Relaxed structures: TaPbS2

Superlattices of TaPbS2 and NbPbS2 were built with (0001) interfaces. Each has n planes of Ta and then n of Nb, and n was varied. Indices refer to the conventional cell of the ordered crystal (P63/mmc). Each stands free: its atoms and lattice relaxed, so the two kinds of layer share one in-plane lattice. The two pure crystals are given unstrained, in the same structure.

NbPbS2 (P63/mmc), relaxed in PBEsol:
{"group": "P6_3/mmc", "cell": {"a": 3.336, "c": 17.669}, "sites": [["Nb", "2c", "1/3", "2/3", 0.25], ["Pb", "2a", 0, 0, 0], ["S", "4e", 0, 0, 0.1631]]}
